Relaxed structures from a DFT study of Si on Zr's site in ZrO2 (P21/c)

They can include metastable forms and reference structures, such as a clean host or a free molecule. Learned potentials proposed many of the starting structures, and made any amorphous part.

A periodic cell (O48SiZr23, charge +2), relaxed in r2SCAN:
72
Lattice="6.0144 -5.2253 -5.2696 6.0144 5.2253 -5.2696 3.4302 0 10.5104" pbc="T T T"
O 8.603 0.916 -7.124
Zr 10.286 -0.291 -6.811
Zr 7.377 -2.8 -6.373
Zr 7.385 2.354 -6.394
O 9.08 -1.717 -6.031
O 10.969 1.277 -5.43
O 6.221 -1.27 -5.158
O 11.428 -1.265 -5.102
O 6.347 3.899 -5.047
O 8.034 -3.336 -4.362
O 8.134 1.752 -4.431
Zr 9.916 2.673 -4.287
O 7.347 4.517 -4.169
Zr 9.89 -2.361 -4.117
Zr 4.681 2.781 -4.053
Si 6.911 -4.37 -3.722
Zr 6.939 0.193 -3.735
Zr 12.146 0.183 -3.741
O 8.709 -0.837 -3.443
O 5.507 -3.902 -2.859
O 10.581 1.32 -2.78
O 5.364 1.232 -2.746
O 5.837 -1.377 -2.528
O 11.041 -1.345 -2.494
O 5.651 3.698 -2.401
O 7.712 -4.402 -2.149
O 2.554 0.901 -1.779
O 7.699 0.861 -1.811
O 12.893 0.924 -1.839
Zr 4.277 -0.221 -1.511
Zr 9.433 -0.211 -1.536
Zr 14.581 -0.183 -1.51
Zr 6.554 -2.808 -1.128
Zr 6.508 2.367 -1.092
O 8.272 -1.778 -0.849
O 3.09 -1.733 -0.766
O 8.204 3.548 -0.841
O 4.905 1.255 -0.08
O 10.076 1.289 -0.149
O 5.471 -1.306 0.093
O 10.559 -1.27 0.116
O 7.34 -3.598 0.686
O 12.41 1.72 0.739
O 7.255 1.73 0.838
Zr 8.989 -2.384 1.11
Zr 8.986 2.826 1.101
Zr 6.048 0.229 1.526
Zr 11.228 0.215 1.503
O 7.728 -0.94 1.828
O 12.915 -0.898 1.807
O 7.832 4.336 1.856
O 9.643 -3.865 2.543
O 9.647 1.335 2.493
O 4.465 1.355 2.548
O 4.608 -1.304 2.628
O 10.117 -1.326 2.739
O 10.134 3.883 2.785
O 6.792 0.856 3.444
Zr 8.548 -0.206 3.724
Zr 3.389 -0.121 3.843
Zr 5.604 -2.824 4.14
Zr 5.694 2.414 4.185
O 7.315 -1.708 4.44
O 7.488 3.467 4.49
O 9.249 1.271 5.13
O 9.345 -4.017 5.248
O 4.083 1.276 5.181
O 4.551 -1.259 5.382
O 6.39 1.726 6.099
Zr 8.062 -2.349 6.328
Zr 5.202 0.217 6.837
O 6.901 -0.905 7.116

A periodic cell (O48SiZr23, charge +4), relaxed in r2SCAN:
72
Lattice="6.0144 -5.2253 -5.2696 6.0144 5.2253 -5.2696 3.4302 0 10.5104" pbc="T T T"
O 8.684 0.997 -7.121
Zr 10.296 -0.241 -6.801
Zr 7.348 -2.775 -6.437
Zr 7.421 2.438 -6.396
O 9.049 -1.718 -6.05
O 10.959 1.301 -5.445
O 11.359 -1.358 -5.216
O 6.232 -1.2 -5.202
O 6.213 4.309 -5.041
O 7.986 -3.718 -4.41
O 8.112 1.805 -4.423
Zr 9.924 2.667 -4.257
Zr 9.771 -2.475 -4.168
Si 6.647 -4.704 -4.146
Zr 12.078 0.049 -3.821
Zr 6.931 0.245 -3.759
O 8.614 -0.933 -3.486
O 5.63 -3.955 -2.939
O 7.425 4.746 -2.899
O 10.529 1.236 -2.826
O 5.363 1.442 -2.732
O 10.996 -1.418 -2.608
O 5.771 -1.303 -2.586
O 6.253 3.915 -2.489
O 12.882 0.969 -2.011
O 2.548 0.962 -1.858
O 7.677 0.772 -1.825
Zr 9.442 -0.236 -1.592
Zr 14.542 -0.172 -1.612
Zr 4.214 -0.162 -1.538
Zr 6.475 -2.668 -1.205
Zr 6.572 2.288 -1.045
O 8.289 -1.848 -0.906
O 8.298 3.366 -0.843
O 7.466 -4.499 -0.588
O 3.017 -1.571 -0.63
O 10.126 1.257 -0.175
O 4.906 1.21 -0.062
O 5.482 -1.339 0.054
O 10.605 -1.259 0.068
O 7.392 -3.649 0.64
O 12.473 1.68 0.676
O 7.289 1.638 0.815
Zr 9.103 -2.333 1.069
Zr 9.02 2.775 1.091
Zr 6.025 0.178 1.531
Zr 11.299 0.235 1.475
O 7.724 -1.023 1.812
O 7.8 4.29 1.768
O 13.068 -0.9 1.872
O 9.657 -3.836 2.467
O 9.736 1.315 2.466
O 4.664 -1.371 2.63
O 4.36 1.259 2.553
O 10.163 -1.298 2.685
O 10.118 3.896 2.758
O 6.812 0.876 3.366
Zr 8.558 -0.187 3.675
Zr 3.362 -0.214 3.891
Zr 5.63 -2.849 4.083
Zr 5.664 2.372 4.121
O 7.292 -1.642 4.441
O 7.387 3.516 4.404
O 9.197 -3.845 5.07
O 9.266 1.373 5.077
O 4.09 1.274 5.158
O 4.54 -1.244 5.343
O 6.45 1.725 6.012
Zr 8.077 -2.316 6.277
Zr 8.154 2.842 6.265
Zr 5.219 0.245 6.78
O 6.851 -0.938 7.14

A periodic cell (O48SiZr23, charge -2), relaxed in r2SCAN:
72
Lattice="6.0144 -5.2253 -5.2696 6.0144 5.2253 -5.2696 3.4302 0 10.5104" pbc="T T T"
O 8.448 0.806 -7.036
Zr 10.264 -0.219 -6.807
Zr 7.328 -2.872 -6.361
Zr 7.307 2.415 -6.366
O 9.042 -1.739 -6.039
O 10.902 1.248 -5.29
O 6.148 3.814 -5.333
O 6.271 -1.293 -5.136
O 11.411 -1.276 -5.117
O 8.131 -3.527 -4.441
O 8.063 1.797 -4.402
Zr 9.836 -2.377 -4.167
Zr 9.817 2.83 -4.164
Zr 4.738 -2.491 -4.134
Zr 6.901 0.208 -3.75
Zr 12.049 0.215 -3.715
O 8.657 -0.861 -3.449
O 5.341 1.288 -2.768
O 10.466 1.362 -2.724
O 5.124 -3.755 -2.547
O 5.89 -1.33 -2.52
O 10.958 -1.325 -2.502
O 5.663 3.751 -2.423
O 7.728 -4.286 -1.929
O 12.817 0.898 -1.852
O 2.538 0.855 -1.826
O 7.668 0.878 -1.815
Zr 4.258 -0.249 -1.545
Zr 9.376 -0.223 -1.519
Zr 14.591 -0.218 -1.533
Zr 6.437 -2.862 -1.112
Zr 6.458 2.381 -1.121
O 3.069 -1.764 -0.816
O 8.195 -1.734 -0.817
O 8.207 3.516 -0.849
O 4.912 1.253 -0.124
O 10.049 1.268 -0.113
O 5.398 -1.288 0.109
O 10.512 -1.273 0.127
O 7.262 -3.549 0.763
O 7.242 1.732 0.812
O 12.374 1.727 0.815
Zr 8.962 -2.411 1.085
Zr 8.965 2.84 1.087
Zr 6.057 0.221 1.521
Zr 11.192 0.216 1.545
Si 1.36 0.339 1.652
O 7.763 -0.907 1.813
O 12.889 -0.881 1.812
O 2.764 -0.73 1.785
O 7.772 4.327 1.825
O 9.679 -3.911 2.434
O 4.51 1.362 2.508
O 9.589 1.353 2.502
O 10.077 -1.372 2.745
O 10.155 3.88 2.665
O 4.994 -1.344 2.756
O 6.822 0.893 3.427
Zr 3.429 -0.214 3.747
Zr 8.53 -0.247 3.749
Zr 5.634 -2.842 4.172
Zr 5.643 2.412 4.163
O 7.303 -1.69 4.47
O 7.237 3.592 4.473
O 9.068 -3.818 4.94
O 9.192 1.209 5.14
O 4.07 1.27 5.124
O 4.529 -1.267 5.356
O 6.414 1.731 6.055
Zr 8.147 2.891 6.354
Zr 5.247 0.205 6.763
O 6.96 -0.912 7.069

A periodic cell (O48SiZr23, charge +1, atomic moments summing to 0.9 μB), relaxed in r2SCAN:
72
Lattice="6.0144 -5.2253 -5.2696 6.0144 5.2253 -5.2696 3.4302 0 10.5104" pbc="T T T"
O 8.59 0.915 -7.107
Zr 10.264 -0.262 -6.782
Zr 7.398 2.383 -6.395
O 9.03 -1.771 -5.984
O 10.928 1.284 -5.475
O 6.252 -1.205 -5.153
O 11.374 -1.293 -5.146
O 6.239 4.385 -4.882
O 8.11 1.734 -4.454
O 7.821 -3.85 -4.396
Zr 9.802 2.861 -4.178
Zr 9.837 -2.407 -4.135
Zr 4.74 2.909 -4.147
Zr 12.082 0.225 -3.773
Zr 6.907 0.232 -3.743
O 8.586 -0.971 -3.436
O 5.534 -4.065 -2.98
O 10.481 1.335 -2.813
O 5.359 1.374 -2.744
O 5.802 -1.396 -2.522
O 10.977 -1.354 -2.544
O 5.954 3.94 -2.488
O 7.606 -4.467 -1.916
O 12.811 0.912 -1.883
O 7.676 0.849 -1.827
O 2.539 0.9 -1.823
Zr 4.253 -0.225 -1.532
Zr 9.412 -0.225 -1.548
Zr 14.57 -0.142 -1.519
Zr 6.512 -2.864 -1.17
Zr 6.516 2.377 -1.095
O 8.235 -1.777 -0.854
O 3.055 -1.707 -0.783
O 8.231 3.478 -0.811
O 10.071 1.269 -0.151
O 4.888 1.267 -0.109
O 5.4 -1.283 0.11
O 10.557 -1.265 0.094
O 7.276 -3.541 0.725
O 7.249 1.719 0.794
O 12.42 1.693 0.765
Zr 8.971 -2.399 1.067
Zr 8.969 2.844 1.122
Zr 6.052 0.214 1.508
Zr 11.214 0.215 1.494
O 7.759 -0.912 1.818
O 2.445 -0.843 1.809
Si 0.928 0.048 1.824
O 7.772 4.336 1.833
O 12.908 -0.953 1.897
O 9.675 -3.9 2.412
O 4.448 1.329 2.499
O 9.668 1.326 2.482
O 4.867 -1.332 2.728
O 10.099 -1.345 2.722
O 10.099 3.883 2.814
O 6.829 0.922 3.392
Zr 8.532 -0.203 3.724
Zr 3.388 -0.205 3.757
Zr 5.616 -2.822 4.148
Zr 10.745 -2.846 4.064
Zr 5.671 2.408 4.158
O 7.277 -1.639 4.47
O 7.422 3.538 4.484
O 9.037 -3.669 4.86
O 4.088 1.278 5.098
O 9.23 1.37 5.112
O 4.519 -1.27 5.403
O 6.434 1.739 6.043
Zr 8.142 -2.427 6.319
Zr 5.252 0.223 6.757
O 6.921 -0.916 7.1

A periodic cell (O48SiZr23, charge +3, atomic moments summing to 0.9 μB), relaxed in r2SCAN:
72
Lattice="6.0144 -5.2253 -5.2696 6.0144 5.2253 -5.2696 3.4302 0 10.5104" pbc="T T T"
O 8.666 1.024 -7.164
Zr 10.3 -0.305 -6.827
Zr 7.414 2.424 -6.4
O 9.037 -1.723 -6.035
O 10.955 1.297 -5.444
O 11.363 -1.347 -5.151
O 6.241 -1.229 -5.209
O 6.269 4.267 -4.978
O 8.01 -3.656 -4.433
O 8.123 1.785 -4.427
Zr 9.92 2.687 -4.261
Zr 9.819 -2.451 -4.163
Si 6.747 -4.768 -4.109
Zr 4.728 2.857 -4.131
Zr 12.072 0.068 -3.801
Zr 6.938 0.215 -3.784
O 8.634 -0.945 -3.471
O 5.731 -4.036 -2.922
O 5.359 1.258 -2.798
O 10.528 1.253 -2.819
O 5.777 -1.387 -2.603
O 11.011 -1.389 -2.566
O 5.726 3.732 -2.44
O 12.907 0.986 -2.017
O 2.557 0.937 -1.865
O 7.669 0.784 -1.845
Zr 4.231 -0.197 -1.566
Zr 9.422 -0.231 -1.586
Zr 14.555 -0.186 -1.588
Zr 6.472 -2.707 -1.2
Zr 6.501 2.324 -1.14
O 8.272 -1.847 -0.9
O 8.261 3.404 -0.934
O 7.487 -4.51 -0.601
O 3.021 -1.595 -0.646
O 10.112 1.273 -0.188
O 4.898 1.218 -0.109
O 5.481 -1.333 0.04
O 10.581 -1.251 0.066
O 7.417 -3.675 0.635
O 12.492 1.658 0.646
O 7.265 1.679 0.777
Zr 9.107 -2.334 1.064
Zr 8.984 2.787 1.054
Zr 6.052 0.202 1.495
Zr 11.264 0.258 1.472
O 7.734 -1.005 1.792
O 12.91 -0.917 1.839
O 7.791 4.286 1.785
O 1.973 -0.279 2.141
O 9.669 -3.842 2.451
O 4.417 1.289 2.528
O 9.683 1.338 2.45
O 4.736 -1.365 2.627
O 10.144 -1.296 2.69
O 10.111 3.901 2.768
O 6.828 0.887 3.356
Zr 8.561 -0.181 3.681
Zr 3.399 -0.194 3.839
Zr 5.632 -2.843 4.078
Zr 10.787 -2.787 4.051
Zr 5.703 2.388 4.141
O 7.307 -1.648 4.439
O 7.415 3.532 4.453
O 9.247 -3.884 5.073
O 4.11 1.282 5.137
O 9.268 1.359 5.077
O 4.536 -1.267 5.345
O 6.448 1.71 6.027
Zr 8.101 -2.363 6.263
Zr 5.228 0.223 6.767
O 6.852 -0.983 7.12

A periodic cell (O48SiZr23, charge +2), relaxed in r2SCAN:
72
Lattice="6.0144 -5.2253 -5.2696 6.0144 5.2253 -5.2696 3.4302 0 10.5104" pbc="T T T"
O 8.668 1.039 -7.166
Zr 10.283 -0.305 -6.795
Zr 7.405 2.43 -6.41
O 9.009 -1.696 -6.02
O 10.921 1.325 -5.426
O 6.236 -1.181 -5.201
O 11.338 -1.336 -5.123
O 6.318 4.366 -4.946
O 7.983 -3.67 -4.52
O 8.106 1.777 -4.444
Zr 9.773 -2.455 -4.169
Zr 9.806 2.835 -4.173
Zr 4.729 2.893 -4.123
Zr 12.013 0.119 -3.788
Zr 6.925 0.233 -3.78
O 8.606 -0.949 -3.443
O 5.972 -4.122 -2.899
O 5.352 1.249 -2.803
O 10.464 1.313 -2.809
O 5.761 -1.429 -2.587
O 10.984 -1.345 -2.544
O 5.688 3.709 -2.405
O 12.862 1.02 -2.031
O 2.561 0.94 -1.885
O 7.658 0.809 -1.838
Zr 4.227 -0.2 -1.578
Zr 9.405 -0.213 -1.567
Zr 14.546 -0.115 -1.57
Zr 6.445 -2.729 -1.163
Zr 6.496 2.335 -1.111
O 8.238 -1.816 -0.868
O 8.247 3.403 -0.833
O 3.008 -1.597 -0.672
O 7.493 -4.51 -0.592
O 10.103 1.278 -0.163
O 4.894 1.232 -0.116
O 5.435 -1.314 0.077
O 10.573 -1.238 0.076
O 7.427 -3.685 0.646
O 12.488 1.667 0.669
O 7.257 1.675 0.802
Zr 9.105 -2.326 1.069
Zr 8.952 2.826 1.101
Si 1.062 0.261 1.353
Zr 6.039 0.219 1.51
Zr 11.255 0.269 1.484
O 7.727 -0.997 1.812
O 7.74 4.305 1.817
O 12.906 -0.895 1.854
O 2.295 -0.605 2.055
O 9.689 -3.852 2.402
O 4.429 1.326 2.521
O 9.682 1.345 2.47
O 4.822 -1.34 2.701
O 10.126 -1.29 2.697
O 10.088 3.919 2.785
O 6.84 0.934 3.361
Zr 8.548 -0.17 3.694
Zr 3.397 -0.223 3.832
Zr 5.623 -2.825 4.108
Zr 10.752 -2.821 4.061
Zr 5.703 2.422 4.14
O 7.266 -1.586 4.477
O 7.42 3.588 4.487
O 9.074 -3.719 4.89
O 4.125 1.3 5.107
O 9.252 1.398 5.08
O 4.514 -1.26 5.373
O 6.458 1.743 6.027
Zr 8.144 -2.396 6.232
Zr 5.253 0.235 6.746
O 6.863 -0.979 7.112

A periodic cell (O48SiZr23, charge +2), relaxed in r2SCAN:
72
Lattice="6.0144 -5.2253 -5.2696 6.0144 5.2253 -5.2696 3.4302 0 10.5104" pbc="T T T"
O 8.625 1.002 -7.135
Zr 10.268 -0.313 -6.82
Zr 7.424 2.417 -6.366
O 9.033 -1.701 -6.016
O 10.95 1.277 -5.499
O 6.216 -1.203 -5.182
O 11.383 -1.302 -5.111
O 6.313 4.316 -4.916
O 7.958 -3.567 -4.492
O 8.151 1.788 -4.399
Zr 9.981 2.655 -4.288
Si 6.712 -4.661 -4.127
Zr 9.816 -2.438 -4.146
Zr 4.718 2.842 -4.104
Zr 12.141 0.146 -3.789
Zr 6.945 0.217 -3.753
O 8.639 -0.934 -3.446
O 5.618 -3.99 -2.982
O 5.367 1.231 -2.784
O 10.554 1.248 -2.812
O 5.794 -1.396 -2.563
O 11.008 -1.403 -2.532
O 5.622 3.668 -2.388
O 12.877 0.894 -1.895
O 7.687 0.81 -1.816
O 2.564 0.945 -1.846
O 7.682 -4.552 -1.674
Zr 9.437 -0.249 -1.561
Zr 14.57 -0.203 -1.552
Zr 4.265 -0.205 -1.537
Zr 6.524 -2.797 -1.199
Zr 6.523 2.346 -1.102
O 8.265 -1.821 -0.886
O 8.28 3.417 -0.835
O 3.017 -1.578 -0.607
O 10.098 1.258 -0.163
O 4.905 1.246 -0.106
O 5.481 -1.315 0.041
O 10.547 -1.282 0.094
O 7.266 -3.544 0.704
O 12.446 1.681 0.711
O 7.25 1.714 0.832
Zr 8.96 -2.401 1.076
Zr 8.994 2.794 1.092
Zr 6.052 0.211 1.502
Zr 11.215 0.221 1.488
O 7.746 -0.923 1.813
O 12.885 -0.911 1.824
O 7.836 4.323 1.804
O 1.753 -0.189 2.379
O 9.651 -3.869 2.472
O 4.427 1.28 2.52
O 9.657 1.332 2.486
O 4.747 -1.395 2.614
O 10.103 -1.308 2.71
O 10.134 3.886 2.801
O 6.788 0.864 3.415
Zr 8.548 -0.171 3.704
Zr 3.502 -0.25 3.847
Zr 5.648 -2.875 4.118
Zr 10.785 -2.779 4.063
Zr 5.678 2.402 4.169
O 7.308 -1.681 4.434
O 7.445 3.494 4.468
O 9.203 -3.862 5.057
O 9.28 1.38 5.112
O 4.103 1.253 5.156
O 4.585 -1.289 5.378
O 6.442 1.716 6.065
Zr 8.081 -2.351 6.299
Zr 5.225 0.236 6.804
O 6.86 -0.966 7.15

A periodic cell (O48SiZr23), relaxed in r2SCAN:
72
Lattice="6.0144 -5.2253 -5.2696 6.0144 5.2253 -5.2696 3.4302 0 10.5104" pbc="T T T"
O 8.483 0.849 -7.081
Zr 10.27 -0.237 -6.814
Zr 7.408 2.373 -6.395
O 9.028 -1.752 -6.019
O 10.933 1.239 -5.374
O 6.252 -1.194 -5.177
O 11.377 -1.31 -5.107
O 6.419 4.435 -4.795
O 8.013 -3.704 -4.527
O 8.13 1.752 -4.453
Zr 9.814 -2.414 -4.173
Zr 9.892 2.771 -4.199
Zr 4.733 2.911 -4.088
Zr 6.918 0.23 -3.761
Zr 12.082 0.186 -3.762
O 8.637 -0.92 -3.459
O 5.356 1.295 -2.773
O 10.506 1.317 -2.773
O 5.158 -3.824 -2.687
O 5.867 -1.344 -2.552
O 10.996 -1.357 -2.517
O 5.705 3.77 -2.399
O 7.543 -4.511 -2.171
O 2.544 0.892 -1.86
O 12.851 0.946 -1.913
O 7.69 0.867 -1.835
Zr 4.26 -0.24 -1.562
Zr 9.396 -0.242 -1.55
Zr 14.587 -0.106 -1.522
Zr 6.445 -2.901 -1.222
Zr 6.479 2.36 -1.103
O 8.229 -1.825 -0.91
O 3.096 -1.753 -0.816
O 8.192 3.521 -0.823
O 4.904 1.232 -0.124
O 10.051 1.262 -0.148
O 5.439 -1.322 0.082
O 10.53 -1.28 0.09
O 7.32 -3.649 0.614
O 7.247 1.711 0.801
O 12.387 1.706 0.766
Zr 8.944 -2.419 1.027
Zr 8.955 2.841 1.119
Si 1.43 0.137 1.468
Zr 6.046 0.208 1.5
Zr 11.179 0.214 1.494
O 2.713 -0.859 1.741
O 7.741 -0.943 1.799
O 12.87 -0.913 1.84
O 7.778 4.32 1.856
O 9.674 -3.896 2.392
O 4.463 1.33 2.491
O 9.623 1.344 2.477
O 10.068 -1.345 2.705
O 4.927 -1.344 2.753
O 10.114 3.898 2.826
O 6.839 0.936 3.383
Zr 3.406 -0.229 3.741
Zr 8.533 -0.209 3.723
Zr 10.749 -2.831 4.072
Zr 5.629 -2.83 4.164
Zr 5.7 2.42 4.154
O 7.26 -1.616 4.464
O 7.481 3.57 4.516
O 9.046 -3.687 4.888
O 4.117 1.263 5.069
O 9.234 1.388 5.122
O 4.499 -1.274 5.399
O 6.44 1.759 6.052
Zr 8.145 -2.438 6.338
Zr 5.256 0.226 6.752
O 6.922 -0.917 7.082

A periodic cell (O96SiZr47), relaxed in r2SCAN:
144
Lattice="-4.2916 10.4506 -5.2504 -4.2916 -10.4506 -5.2504 -6.8758 0 10.5295" pbc="T T T"
O -8.881 -1.451 -7.631
O -7.057 0.717 -7.397
O -6.899 -4.309 -7.088
Zr -10.325 -0.202 -6.772
Zr -8.15 2.345 -6.434
Zr -8.117 -2.846 -6.325
O -6.381 -1.707 -6.058
O -6.361 3.422 -6.138
O -4.695 -8.918 -5.579
O -4.526 -3.936 -5.363
O -4.522 1.259 -5.404
O -4.478 6.589 -5.361
O -9.671 1.266 -5.327
O -9.203 -1.272 -5.077
O -7.278 1.612 -4.591
O -7.333 -3.491 -4.411
O -7.299 6.996 -4.395
Zr -5.634 2.814 -4.188
Zr -5.597 -7.649 -4.142
Zr -10.77 -2.396 -4.131
Zr -5.606 -2.398 -4.127
Zr -5.566 8.138 -4.055
Zr -8.511 -5.017 -3.713
Zr -3.39 -5 -3.724
Zr -8.524 0.208 -3.721
Zr -3.372 0.226 -3.727
Zr -8.52 5.458 -3.725
Zr -3.385 5.457 -3.724
O -6.829 4.303 -3.456
O -6.792 -6.097 -3.412
O -11.955 -0.89 -3.408
O -6.791 -0.896 -3.41
O -4.962 1.342 -2.763
O -5.136 -9.016 -2.657
O -10.094 -3.887 -2.721
O -4.925 -3.863 -2.717
O -10.097 1.34 -2.725
O -4.961 6.524 -2.742
O -4.436 -6.54 -2.513
O -9.621 -1.345 -2.478
O -4.433 -1.335 -2.484
O -9.628 3.88 -2.498
O -4.483 3.879 -2.525
O -7.762 -4.35 -1.787
O -2.59 -4.323 -1.79
O -12.922 0.889 -1.818
O -7.752 0.901 -1.832
O -2.642 0.902 -1.828
O -7.776 6.092 -1.805
Zr -6.028 -5.445 -1.519
Zr -11.199 -0.215 -1.51
Zr -6.028 -0.218 -1.516
Zr -6.045 4.998 -1.526
Zr -8.939 -2.83 -1.091
Zr -3.738 -2.798 -1.055
Zr -8.965 2.385 -1.095
Zr -3.818 2.421 -1.095
Zr -8.958 7.615 -1.079
O -7.233 -6.949 -0.789
O -12.347 -1.753 -0.795
O -7.221 -1.729 -0.789
O -7.25 3.49 -0.806
O -2.163 3.59 -0.792
O -7.255 8.719 -0.774
O -1.935 -1.689 -0.733
O -10.526 -3.962 -0.099
O -5.332 -3.945 -0.106
O -10.548 1.259 -0.093
O -5.402 1.277 -0.118
O -10.542 6.479 -0.095
O -5.387 6.484 -0.101
O -10.059 -6.49 0.125
O -4.885 -6.511 0.107
O -10.033 -1.278 0.146
O -4.885 -1.261 0.135
O -10.082 3.929 0.141
O -4.923 3.961 0.123
O -15.038 -0.779 0.513
O -8.201 -8.719 0.823
O -13.336 -3.469 0.841
O -8.196 -3.498 0.837
O -13.446 1.523 0.782
O -8.218 1.728 0.823
O -3.083 1.747 0.813
O -8.213 6.949 0.836
Zr -6.466 -7.625 1.107
Zr -11.573 -2.448 1.105
Zr -6.466 -2.395 1.123
Zr -11.653 2.82 1.123
Zr -6.483 2.829 1.106
Zr -9.377 -5.021 1.548
Si -14.017 0.143 1.507
Zr -9.397 0.216 1.542
Zr -4.253 0.238 1.542
Zr -9.402 5.432 1.524
O -12.735 -0.853 1.77
O -7.676 -0.887 1.838
O -2.552 -0.873 1.845
O -12.834 4.318 1.846
O -7.668 4.346 1.826
O -7.673 -6.127 1.854
O -10.942 -3.891 2.533
O -5.821 -3.895 2.523
O -11.002 1.337 2.525
O -5.844 1.347 2.514
O -10.954 6.559 2.531
O -10.511 -6.571 2.747
O -10.495 3.874 2.748
O -5.33 3.877 2.748
O -5.357 -1.35 2.771
O -10.517 -1.348 2.789
O -10.497 9.119 2.874
O -8.639 -4.363 3.476
O -8.658 0.871 3.456
O -3.53 0.857 3.466
O -8.629 6.097 3.451
Zr -6.884 4.998 3.729
Zr -6.919 -5.463 3.759
Zr -12.079 -5.443 3.766
Zr -12.05 -0.238 3.771
Zr -6.913 -0.221 3.753
Zr -12.063 5.012 3.759
Zr -9.875 -8.065 4.13
Zr -9.814 -2.839 4.189
Zr -9.825 2.398 4.154
Zr -4.663 2.388 4.158
Zr -9.758 7.595 4.157
O -8.096 3.495 4.44
O -8.131 -6.983 4.513
O -8.101 -1.731 4.482
O -6.244 1.27 5.134
O -10.909 -6.447 5.388
O -10.916 -1.268 5.405
O -5.779 -1.283 5.421
O -10.943 3.983 5.378
O -9.063 -3.483 6.107
O -9.082 1.753 6.073
Zr -7.348 -2.377 6.418
Zr -7.346 2.84 6.355
Zr -5.085 0.218 6.782
O -8.512 -0.851 7.117
O -8.535 4.351 7.082
O -6.654 1.335 7.718
Zr -7.758 -0.103 9.054

A periodic cell (O96SiZr47, charge +2), relaxed in r2SCAN:
144
Lattice="-4.2916 10.4506 -5.2504 -4.2916 -10.4506 -5.2504 -6.8758 0 10.5295" pbc="T T T"
Si -7.519 0.272 -9.138
O -8.614 1.113 -8.123
O -8.916 -1.515 -7.628
O -6.918 -4.345 -7.066
Zr -10.339 -0.293 -6.751
Zr -8.156 2.507 -6.377
Zr -8.116 -2.875 -6.316
O -6.36 3.414 -6.091
O -6.352 -1.808 -6.04
O -7.104 0.729 -5.784
O -4.668 -8.963 -5.566
O -4.532 -3.941 -5.356
O -9.656 1.295 -5.409
O -4.493 6.585 -5.37
O -4.507 1.29 -5.347
O -9.167 3.931 -5.154
O -9.259 -1.319 -5.069
O -7.181 1.555 -4.559
O -7.364 -3.508 -4.389
O -7.317 6.961 -4.404
Zr -5.597 -7.63 -4.228
Zr -10.819 -2.432 -4.109
Zr -5.635 -2.424 -4.12
Zr -5.491 2.889 -4.13
Zr -5.596 8.092 -4.077
Zr -8.551 -5.029 -3.707
Zr -3.392 -4.996 -3.738
Zr -8.588 0.113 -3.716
Zr -3.367 0.226 -3.707
Zr -8.535 5.454 -3.712
Zr -3.368 5.484 -3.712
O -6.834 -6.116 -3.422
O -6.835 -0.916 -3.406
O -6.855 4.224 -3.435
O -12.013 -0.956 -3.347
O -10.114 1.317 -2.755
O -10.128 -3.882 -2.692
O -4.945 -3.9 -2.721
O -4.963 1.363 -2.736
O -4.981 6.483 -2.749
O -4.547 -6.635 -2.551
O -9.642 -1.328 -2.469
O -4.477 -1.344 -2.483
O -9.651 3.872 -2.504
O -4.455 3.884 -2.513
O -7.744 0.946 -1.902
O -2.629 -4.365 -1.791
O -7.8 -4.334 -1.784
O -12.921 0.925 -1.848
O -2.645 0.893 -1.82
O -7.772 6.107 -1.827
Zr -6.094 -5.423 -1.532
Zr -11.234 -0.193 -1.498
Zr -6.053 -0.218 -1.518
Zr -6.061 4.992 -1.513
Zr -8.981 -2.818 -1.057
Zr -3.777 -2.816 -1.06
Zr -8.972 2.389 -1.103
Zr -3.827 2.398 -1.079
Zr -8.996 7.601 -1.087
O -7.253 -6.926 -0.768
O -7.268 -1.695 -0.772
O -1.997 -1.724 -0.757
O -7.279 3.511 -0.772
O -2.138 3.567 -0.771
O -7.302 8.757 -0.751
O -12.458 -1.617 -0.655
O -5.367 -3.958 -0.097
O -10.607 -3.895 -0.051
O -10.561 1.28 -0.095
O -5.387 1.268 -0.104
O -10.563 6.48 -0.101
O -5.413 6.462 -0.092
O -10.068 -6.464 0.117
O -4.906 -1.278 0.134
O -10.104 3.931 0.145
O -4.933 3.937 0.123
O -10.089 -1.258 0.166
O -8.186 -8.77 0.781
O -8.212 -3.507 0.825
O -13.479 1.545 0.787
O -8.213 1.696 0.8
O -3.012 1.701 0.794
O -8.228 6.914 0.804
O -13.396 -3.385 0.9
Zr -6.502 -7.63 1.107
Zr -6.489 -2.389 1.125
Zr -11.683 2.803 1.124
Zr -6.506 2.83 1.12
Zr -11.656 -2.375 1.153
Zr -9.419 0.23 1.547
Zr -4.245 0.228 1.534
Zr -9.429 5.423 1.532
Zr -9.411 -5.003 1.551
O -7.712 -6.146 1.862
O -7.72 -0.907 1.859
O -2.54 -0.885 1.852
O -12.874 4.291 1.87
O -7.702 4.335 1.861
O -13.179 -0.589 2.115
O -10.977 -3.865 2.546
O -5.829 -3.893 2.525
O -5.815 1.332 2.519
O -10.991 6.548 2.528
O -11.055 1.331 2.557
O -10.516 -6.566 2.742
O -10.64 -1.326 2.768
O -5.36 -1.341 2.767
O -10.516 3.873 2.751
O -5.36 3.881 2.753
O -10.514 9.109 2.838
O -8.67 0.885 3.444
O -3.404 0.954 3.384
O -8.659 -4.352 3.469
O -8.646 6.16 3.467
Zr -6.93 -0.227 3.75
Zr -12.064 5.033 3.739
Zr -6.942 -5.469 3.754
Zr -12.069 -5.427 3.753
Zr -6.915 5.018 3.751
Zr -12.071 -0.228 3.88
Zr -9.871 -8.055 4.113
Zr -4.666 2.384 4.141
Zr -9.84 -2.835 4.183
Zr -9.823 2.399 4.155
Zr -9.8 7.636 4.174
O -8.149 -6.972 4.519
O -8.142 -1.717 4.482
O -8.121 3.512 4.453
O -6.244 1.276 5.121
O -10.916 -6.45 5.375
O -10.928 -1.256 5.41
O -5.803 -1.286 5.404
O -10.931 4.016 5.382
O -10.861 9.591 5.624
O -9.08 -3.5 6.093
O -9.081 1.755 6.082
Zr -7.363 -2.386 6.402
Zr -7.349 2.845 6.351
Zr -5.109 0.213 6.778
O -8.536 -0.873 7.114
O -8.535 4.367 7.082
O -6.668 1.334 7.715
Zr -7.782 -0.146 9.037
